Zn2AlCr3S8 (R-3m)

Zn2AlCr3S8 was derived from ZnCr2S4 (Fd-3m) by replacing 25% of the Cr by Al in an ordered pattern.

We optimised the atoms and lattice with plane-wave PBE, keeping the symmetry. We then ran r2SCAN+rVV10 on the result. For comparison we relaxed it with the machine-learned potential PET-OMat-S.

Computing times, on virtual CPUs of a shared Intel Xeon (Granite Rapids) server
Method | k-points | One run
PBE | 4×4×4 | 97 s on 1 CPU
r2SCAN+rVV10 | 4×4×4 | 1.8 min on 2 CPUs
PET-OMat-S | n/a | under 1 s on 1 CPU
One run is the wall time to compute the 14-atom cell from scratch, at fixed geometry with those k-points, plus any analysis of its bands, orbitals and charges, which differs between methods.

The formation energy's elemental references include the S8 molecule. Bulk Zn2AlCr3S8 was computed with parallel spins. At its relaxed geometry under PBE, the lower of two antiparallel starts ends within 15 meV per magnetic atom, so the true order is left open.

{"space_group": "R-3m (No. 166, hexagonal axes)", "abc_angstrom": [7.106, 7.106, 17.377], "angles": [90, 90, 120], "sites": [["S", "18h", 0.1531, 0.3061, 0.087], ["S", "6c", 0, 0, 0.2397], ["Al", "3a", 0, 0, 0], ["Cr", "9d", 0, 0.5, 0.5], ["Zn", "6c", 0, 0, 0.3757]]}

Al has 6 S at 2.42 Å; Zn has 4 S at 2.35 to 2.36 Å; Cr has 6 S at 2.41 Å.

Property | PBE | PET-OMat-S | r2SCAN+rVV10
Band gap (eV) | 0.42 | n/a | 1.23
Formation energy (eV/atom) | −0.842 | −0.838 | n/a
Spin moment per atom (μB) | 0.64 | n/a | 0.64
Volume per atom (Å³) | 18.09 | 18.09 | n/a
Bulk modulus (GPa) | 87 | 86 | n/a
Harmonic-mean electron mass (m_e) | 0.323 | n/a | n/a
Harmonic-mean hole mass (m_e) | 2.41 | n/a | n/a
Shear modulus (GPa) | 43 | 39 | n/a
Debye temperature from elasticity (K) | 431 | 408 | n/a

In PBE the valence edge is mainly Cr d and S p; the conduction edge is mainly Cr d and Zn s.

At 0 K, PBE finds no imaginary vibration at the zone centre.